Relaxed structures: CoSi2

Films of CoSi2 with (111) faces were cut to different thicknesses. Each has the bulk's composition, and bare surfaces. The in-plane lattice was held at the bulk's, and all atoms relaxed.

The (111) surface of CoSi2 (Fm-3m), 6.1 Å film, relaxed in PBEsol (Quantum ESPRESSO):
6
Lattice="3.7564 0 0 -1.8782 3.2531 0 0 0 17.6013" pbc="T T F"
Si 0 0 6.59
Co 1.878 1.084 7.257
Si 0 2.169 8.051
Si 1.878 1.084 9.551
Co 0 2.169 10.344
Si 0 0 11.012
